Relaxed structures: ZrTiSi2

In ZrTiSi2, every Zr atom was replaced by Hf or Ta. Each began in the structure of ZrTiSi2, and the atoms and the lattice relaxed within its symmetry.

TaTiSi2 (Pmc21), held on the lattice of ZrTiSi2, relaxed in PBEsol:
{"group": "Pmc2_1", "cell": {"a": 3.7, "b": 5.137, "c": 6.736}, "sites": [["Si", "2a", 0, 0.3958, 0.0456], ["Si", "2b", 0.5, 0.1086, 0.9551], ["Ta", "2a", 0, 0.1243, 0.6757], ["Ti", "2b", 0.5, 0.3768, 0.3235]]}
